Monoclinic ZrNbSe4 from first principles

This crystal was derived from ZrTiSe4 (P2/m) by replacing Ti by Nb.

How was it computed?
rVV10: plane-wave DFT (our DFT code), gave the structure
HSE06: hybrid DFT (our DFT code), at the rVV10 geometry
r2SCAN+rVV10: meta-GGA DFT (our DFT code), relaxed for itself
vdW-DF3-opt2: plane-wave DFT (Quantum ESPRESSO), relaxed for itself

Computing times, on virtual CPUs of a shared AMD EPYC server
Method | k-points | One run
rVV10 (our DFT code) | 6×10×6 | 63 s on 1 CPU
vdW-DF3-opt2 (Quantum ESPRESSO) | 6×10×6 | not given
r2SCAN+rVV10 (our DFT code) | 6×10×6 | 58 s on 1 CPU
HSE06 (our DFT code) | 5×8×5 | 1.8 min on 4 CPUs
One run is the wall time to compute the 6-atom cell from scratch, at fixed geometry with those k-points, plus any analysis of its bands, orbitals and charges, which differs between methods.

HSE06 tends to make a metal's bands too wide and its moments too large, so a GGA is often nearer to measurement. vdW-DF3-opt2 is a nonlocal van der Waals functional of the third generation, whose exchange and kernel were fitted together to molecular dimers. The density of states is a broadened average over interpolated bands, and can be 20% or more from the value at the Fermi level itself. The geometry comes from the rVV10 functional, which tends to make lattice constants too large, by up to about 3%.

Where are the atoms?
{"space_group": "P2/m (No. 10)", "abc_angstrom": [6.22, 3.661, 6.367], "angles": [90, 90.07, 90], "sites": [["Nb", "1f", 0, 0.5, 0.5], ["Se", "2m", 0.263, 0, 0.3405], ["Se", "2n", 0.7338, 0.5, 0.1743], ["Zr", "1a", 0, 0, 0]]}

What does the calculation predict?
Property | rVV10 | HSE06 | r2SCAN+rVV10 | vdW-DF3-opt2
Formation energy (eV/atom) | −1.016 | n/a | −1.232 | −1.079
Volume per atom (Å³) | 24.16 | n/a | 23.62 | 23.03
Bulk modulus (GPa) | 40 | n/a | 39 | n/a
Density of states at E_F (states/eV per atom) | 0.48 | 0.37 | 0.43 | 0.45
Shear modulus (GPa) | 26 | n/a | 28 | n/a
Highest phonon at Γ (cm⁻¹) | 262 | n/a | 282 | n/a

It has no band gap in rVV10, and the states at the Fermi level are mainly Nb d and Se p. It has none in HSE06 either. The tight-binding model GFN1-xTB has no result, as it failed a test of convergence.

What is known of its stability?
At 0 K, rVV10 finds no imaginary vibration at the zone centre.